Relaxed structures: TaVO5

Biaxial strain was applied to TaVO5 in the (001) plane. Positive strain is tensile. Indices refer to the conventional cell of the ordered crystal (P21/m). The atoms and the rest of the lattice relaxed, so that the only stress is the imposed one.

TaVO5 (P21/m), +1.2% biaxial strain in the (001) plane, relaxed in PBE+D3(BJ) (VASP):
{"group": "P2_1/m", "cell": {"a": 6.554, "b": 3.799, "c": 6.913, "beta": 90.08}, "sites": [["O", "2e", 0.024, 0.25, 0.691], ["O", "2e", 0.147, 0.75, 0.9623], ["O", "2e", 0.2509, 0.25, 0.2059], ["O", "2e", 0.315, 0.75, 0.5158], ["O", "2e", 0.4698, 0.25, 0.8188], ["Ta", "2e", 0.2093, 0.25, 0.9066], ["V", "2e", 0.253, 0.75, 0.2942]]}

TaVO5 (P21/m), +2.4% biaxial strain in the (001) plane, relaxed in PBE+D3(BJ) (VASP):
{"group": "P2_1/m", "cell": {"a": 6.631, "b": 3.844, "c": 6.845, "beta": 90.14}, "sites": [["O", "2e", 0.0205, 0.75, 0.3073], ["O", "2e", 0.152, 0.25, 0.0418], ["O", "2e", 0.251, 0.75, 0.7954], ["O", "2e", 0.3119, 0.25, 0.4836], ["O", "2e", 0.469, 0.75, 0.1831], ["Ta", "2e", 0.211, 0.75, 0.0941], ["V", "2e", 0.2524, 0.25, 0.7077]]}

TaVO5 (P21/m), +3.6% biaxial strain in the (001) plane, relaxed in PBE+D3(BJ) (VASP):
{"group": "P2_1/m", "cell": {"a": 6.709, "b": 3.889, "c": 6.788, "beta": 90.13}, "sites": [["O", "2e", 0.0177, 0.75, 0.304], ["O", "2e", 0.1601, 0.25, 0.0461], ["O", "2e", 0.2506, 0.75, 0.7967], ["O", "2e", 0.3085, 0.25, 0.4836], ["O", "2e", 0.4697, 0.75, 0.1852], ["Ta", "2e", 0.2147, 0.75, 0.0949], ["V", "2e", 0.2512, 0.25, 0.7101]]}

TaVO5 (P21/m), +3.6% biaxial strain in the (001) plane, other dimensions held, relaxed in PBE+D3(BJ) (VASP):
{"group": "P2_1/m", "cell": {"a": 6.709, "b": 3.889, "c": 6.998, "beta": 90.47}, "sites": [["O", "2e", 0.0158, 0.25, 0.7051], ["O", "2e", 0.161, 0.75, 0.9546], ["O", "2e", 0.2527, 0.25, 0.198], ["O", "2e", 0.3104, 0.75, 0.5033], ["O", "2e", 0.4672, 0.25, 0.8171], ["Ta", "2e", 0.2144, 0.25, 0.9081], ["V", "2e", 0.2534, 0.75, 0.2832]]}
